Relaxed structures: Y2ZrO5

One point defect at a time was put into Y2ZrO5: Zr-on-Y antisite; Zr vacancy; Y interstitial. The perfect cell has 32 atoms. Its lattice was held, and the atoms relaxed.

Y2ZrO5 (C2/c), relaxed in r2SCAN:
{"group": "C2/c", "cell": {"a": 11.774, "b": 5.517, "c": 7.663, "beta": 113.56}, "sites": [["O", "4e", 0, 0.1817, 0.25], ["O", "8f", 0.0745, 0.3274, 0.9563], ["O", "8f", 0.175, 0.154, 0.6474], ["Y", "8f", 0.1391, 0.4951, 0.2503], ["Zr", "4a", 0, 0, 0]]}

Y2ZrO5 (C2/c), relaxed in r2SCAN+D3(BJ)-ATM:
{"group": "C2/c", "cell": {"a": 11.761, "b": 5.506, "c": 7.643, "beta": 113.63}, "sites": [["O", "4e", 0, 0.1816, 0.25], ["O", "8f", 0.0749, 0.3272, 0.9567], ["O", "8f", 0.175, 0.1553, 0.6469], ["Y", "8f", 0.1394, 0.4944, 0.2514], ["Zr", "4a", 0, 0, 0]]}

A neutral Zr-on-Y antisite in Y2ZrO5 (C2/c), 32-atom cell, relaxed in r2SCAN:
32
Lattice="5.887 -2.7586 -0.0216 2.85 2.7586 7.0141 -3.037 -5.5171 7.0358" pbc="T T T"
O 5.126 -3.756 1.734
O 2.772 -1.78 2.425
O 5.342 -0.912 3.147
Zr 4.374 -2.765 3.492
O 3.327 -4.54 3.806
O 0.093 -0.83 4.527
Y -0.641 -2.788 5.247
O 3.606 -1.768 5.249
Y 5.246 -0.035 5.243
Y 1.957 -5.548 5.288
Y 1.979 -0.036 5.285
O 1.248 -3.583 5.958
O 7.127 -0.836 5.971
O 3.864 -4.595 6.71
O 3.828 0.923 6.663
Zr 2.852 -2.764 7.013
Zr 2.862 2.746 7.003
O 1.837 -0.953 7.34
O 1.805 -6.428 7.426
O 4.466 -1.893 8.035
O -1.244 -4.759 8.087
Y 3.756 -5.536 8.742
Y 3.725 0.046 8.748
O 2.034 -3.836 8.763
Y 6.335 -2.735 8.771
Zr 0.522 -5.492 8.858
O 5.563 -4.641 9.537
O 2.324 -0.939 10.194
Zr 1.314 -2.752 10.526
O 0.304 -4.64 10.782
O 2.922 -3.601 11.565
O 0.573 -1.731 12.318

A neutral Zr-on-Y antisite in Y2ZrO5 (C2/c), 32-atom cell, relaxed in PBEsol:
32
Lattice="5.8578 -2.7439 -0.0199 2.8378 2.7439 6.9795 -3.02 -5.4878 6.9994" pbc="T T T"
O 5.102 -3.741 1.727
O 2.755 -1.774 2.413
O 5.31 -0.9 3.125
Zr 4.351 -2.75 3.474
O 3.318 -4.524 3.796
O 0.095 -0.82 4.509
Y -0.639 -2.77 5.211
O 3.588 -1.753 5.222
Y 5.22 -0.036 5.21
Y 1.951 -5.518 5.271
Y 1.973 -0.033 5.267
O 1.24 -3.562 5.927
O 7.091 -0.829 5.944
O 3.81 0.916 6.624
O 3.839 -4.577 6.671
Zr 2.841 -2.749 6.978
Zr 2.851 2.733 6.97
O 1.839 -0.94 7.311
O 1.802 -6.394 7.392
O -1.239 -4.736 8.049
O 4.451 -1.885 7.995
Y 3.737 -5.507 8.691
O 2.025 -3.817 8.719
Y 6.309 -2.721 8.737
Y 3.707 0.044 8.694
Zr 0.525 -5.464 8.819
O 5.538 -4.62 9.488
O 2.313 -0.932 10.138
Zr 1.311 -2.738 10.474
O 0.309 -4.617 10.734
O 2.914 -3.581 11.508
O 0.576 -1.72 12.254

A neutral Zr-on-Y antisite in Y2ZrO5 (C2/c), 32-atom cell, relaxed in r2SCAN+D3(BJ)-ATM:
32
Lattice="5.8803 -2.7531 -0.0233 2.8447 2.7531 6.9915 -3.0356 -5.5061 7.0148" pbc="T T T"
O 5.118 -3.747 1.726
O 2.765 -1.77 2.422
O 5.337 -0.911 3.138
Zr 4.366 -2.759 3.479
O 3.318 -4.53 3.79
O 0.094 -0.836 4.507
Y -0.64 -2.787 5.238
O 3.601 -1.765 5.232
Y 5.237 -0.038 5.233
Y 1.953 -5.541 5.262
Y 1.974 -0.04 5.261
O 1.246 -3.583 5.941
O 7.118 -0.839 5.948
O 3.822 0.921 6.645
O 3.863 -4.584 6.692
Zr 2.848 -2.759 6.992
Zr 2.856 2.741 6.98
O 1.828 -0.954 7.313
O 1.798 -6.417 7.398
O 4.461 -1.881 8.004
O -1.247 -4.747 8.06
Y 3.75 -5.524 8.72
O 2.034 -3.827 8.736
Y 6.325 -2.726 8.734
Y 3.719 0.051 8.729
Zr 0.52 -5.477 8.826
O 5.551 -4.624 9.511
O 2.32 -0.936 10.163
Zr 1.309 -2.747 10.493
O 0.3 -4.63 10.749
O 2.917 -3.6 11.526
O 0.57 -1.727 12.28

A neutral Zr vacancy in Y2ZrO5 (C2/c), 32-atom cell, spin-polarized, relaxed in r2SCAN (doubtful: the cell, or its vacuum, may be too small for this result):
{"group": "P-1", "cell": {"a": 6.501, "b": 8.058, "c": 9.443, "alpha": 109.56, "beta": 92.63, "gamma": 99.91}, "sites": [["O", "2i", 0.0384, 0.8995, 0.8503], ["O", "2i", 0.0387, 0.1951, 0.7413], ["O", "2i", 0.1528, 0.486, 0.3409], ["O", "2i", 0.2147, 0.2553, 0.4652], ["O", "2i", 0.2379, 0.5898, 0.9433], ["O", "2i", 0.2896, 0.2741, 0.0243], ["O", "2i", 0.3853, 0.016, 0.1782], ["O", "2i", 0.3926, 0.9922, 0.5231], ["O", "2i", 0.4393, 0.6035, 0.6468], ["O", "2i", 0.4676, 0.3339, 0.7759], ["Y", "2i", 0.0985, 0.8153, 0.0587], ["Y", "2i", 0.1476, 0.4393, 0.701], ["Y", "2i", 0.306, 0.0675, 0.7806], ["Y", "2i", 0.4334, 0.6936, 0.4463], ["Zr", "1e", 0.5, 0.5, 0], ["Zr", "2i", 0.2687, 0.2474, 0.2342]]}

A neutral Zr vacancy in Y2ZrO5 (C2/c), 32-atom cell, spin-polarized, relaxed in PBEsol (doubtful: the cell, or its vacuum, may be too small for this result):
{"group": "P-1", "cell": {"a": 6.469, "b": 8.018, "c": 9.393, "alpha": 109.57, "beta": 92.61, "gamma": 99.94}, "sites": [["O", "2i", 0.0422, 0.1893, 0.7426], ["O", "2i", 0.0445, 0.9, 0.8514], ["O", "2i", 0.1473, 0.489, 0.3341], ["O", "2i", 0.2264, 0.2485, 0.4671], ["O", "2i", 0.2346, 0.5839, 0.94], ["O", "2i", 0.2909, 0.2732, 0.0274], ["O", "2i", 0.3774, 0.0106, 0.174], ["O", "2i", 0.4039, 0.9927, 0.5304], ["O", "2i", 0.4422, 0.6013, 0.6474], ["O", "2i", 0.4672, 0.3311, 0.7769], ["Y", "2i", 0.0924, 0.8081, 0.052], ["Y", "2i", 0.1506, 0.4307, 0.6948], ["Y", "2i", 0.3153, 0.07, 0.7941], ["Y", "2i", 0.4324, 0.6865, 0.4439], ["Zr", "1e", 0.5, 0.5, 0], ["Zr", "2i", 0.2582, 0.2447, 0.2466]]}

A neutral Zr vacancy in Y2ZrO5 (C2/c), 32-atom cell, spin-polarized, relaxed in r2SCAN+D3(BJ)-ATM (doubtful: the cell, or its vacuum, may be too small for this result):
{"group": "P-1", "cell": {"a": 6.493, "b": 8.034, "c": 9.42, "alpha": 109.49, "beta": 92.67, "gamma": 99.92}, "sites": [["O", "2i", 0.0381, 0.1943, 0.74], ["O", "2i", 0.0389, 0.8992, 0.8505], ["O", "2i", 0.1526, 0.4856, 0.3419], ["O", "2i", 0.2146, 0.2542, 0.4651], ["O", "2i", 0.2369, 0.5888, 0.9429], ["O", "2i", 0.2894, 0.2737, 0.0239], ["O", "2i", 0.3852, 0.0153, 0.178], ["O", "2i", 0.3923, 0.9926, 0.5227], ["O", "2i", 0.4391, 0.604, 0.647], ["O", "2i", 0.4681, 0.3338, 0.7759], ["Y", "2i", 0.0979, 0.8144, 0.0589], ["Y", "2i", 0.1475, 0.4394, 0.7001], ["Y", "2i", 0.3057, 0.0668, 0.7802], ["Y", "2i", 0.4331, 0.6941, 0.4463], ["Zr", "1e", 0.5, 0.5, 0], ["Zr", "2i", 0.2686, 0.247, 0.2341]]}

A neutral Y interstitial in Y2ZrO5 (C2/c), 32-atom cell, spin-polarized, relaxed in r2SCAN:
33
Lattice="5.887 -2.7586 -0.0216 2.85 2.7586 7.0141 -3.037 -5.5171 7.0358" pbc="T T T"
O 5.225 -3.808 1.837
O 2.548 -1.555 2.441
Y 1.044 0.049 2.84
O 5.441 -0.945 3.038
Zr 4.046 -2.735 3.388
O 3.434 -4.651 3.942
O 5.959 -3.444 4.699
Y 1.978 -5.708 5.174
O 3.456 -1.75 5.219
Y 5.273 -0.182 5.196
Y -0.613 -2.727 5.286
Y 2.044 0.047 5.575
O 1.155 -3.834 6.078
O 7.079 -0.84 6.125
O 3.809 -4.641 6.694
O 3.919 0.886 6.673
Zr 2.807 -2.854 6.886
Zr -2.931 -5.49 7.071
O 1.798 -6.574 7.21
O 1.9 -1.046 7.459
O -1.283 -4.381 8.03
O 4.466 -2.232 7.99
Y 0.648 -5.321 8.521
Y 3.83 -0.256 8.679
Y 3.845 -5.158 8.832
O 2.103 -3.681 8.764
Y 6.436 -2.638 8.816
O 5.665 -4.519 9.669
O 2.495 -1.003 10.298
Zr 1.359 -2.765 10.59
O 0.147 -4.531 10.743
O 2.979 -3.824 11.413
O 0.706 -1.796 12.321

A neutral Y interstitial in Y2ZrO5 (C2/c), 32-atom cell, spin-polarized, relaxed in PBEsol:
33
Lattice="5.8578 -2.7439 -0.0199 2.8378 2.7439 6.9795 -3.02 -5.4878 6.9994" pbc="T T T"
O 5.142 -3.762 1.806
O 2.567 -1.684 2.46
Y 1.066 -0.014 2.818
O 5.437 -0.959 3.055
Zr 4.119 -2.719 3.461
O 3.325 -4.581 3.855
O 5.892 -3.411 4.682
Y 1.963 -5.657 5.178
Y -0.599 -2.739 5.226
O 3.466 -1.706 5.215
Y 5.238 -0.148 5.179
Y 2.017 0.061 5.558
O 1.187 -3.744 5.984
O 7.074 -0.767 6.053
O 3.829 -4.594 6.606
O 3.879 0.88 6.652
Zr 2.812 -2.831 6.871
Zr -2.901 -5.463 7.019
O 1.918 -6.463 7.238
O 1.864 -1.043 7.427
O 4.495 -2.112 7.926
O -1.215 -4.451 7.956
Y 0.677 -5.375 8.602
Y 3.736 -0.221 8.618
Y 3.816 -5.249 8.692
O 2.131 -3.688 8.731
Y 6.385 -2.673 8.782
O 5.584 -4.531 9.593
O 2.391 -0.967 10.2
Zr 1.325 -2.761 10.52
O 0.16 -4.556 10.712
O 2.911 -3.717 11.458
O 0.677 -1.761 12.242

A neutral Y interstitial in Y2ZrO5 (C2/c), 32-atom cell, spin-polarized, relaxed in r2SCAN+D3(BJ)-ATM:
33
Lattice="5.8803 -2.7531 -0.0233 2.8447 2.7531 6.9915 -3.0356 -5.5061 7.0148" pbc="T T T"
O 5.224 -3.802 1.835
O 2.548 -1.541 2.423
Y 1.049 0.052 2.832
O 5.432 -0.945 3.024
Zr 4.038 -2.724 3.365
O 3.435 -4.636 3.931
O 5.951 -3.434 4.686
Y 1.978 -5.707 5.142
O 3.448 -1.749 5.196
Y 5.268 -0.193 5.184
Y -0.613 -2.72 5.28
Y 2.044 0.047 5.555
O 1.142 -3.848 6.073
O 7.062 -0.852 6.124
O 3.917 0.885 6.649
O 3.798 -4.638 6.679
Zr 2.8 -2.855 6.858
Zr -2.93 -5.478 7.054
O 1.776 -6.572 7.174
O 1.893 -1.049 7.435
O -1.293 -4.354 8.007
O 4.457 -2.232 7.961
Y 0.64 -5.294 8.465
O 2.093 -3.665 8.734
Y 3.826 -0.256 8.652
Y 3.834 -5.132 8.827
Y 6.428 -2.627 8.779
O 5.657 -4.493 9.656
O 2.502 -1.003 10.274
Zr 1.358 -2.761 10.56
O 0.14 -4.516 10.703
O 2.982 -3.836 11.356
O 0.709 -1.794 12.289
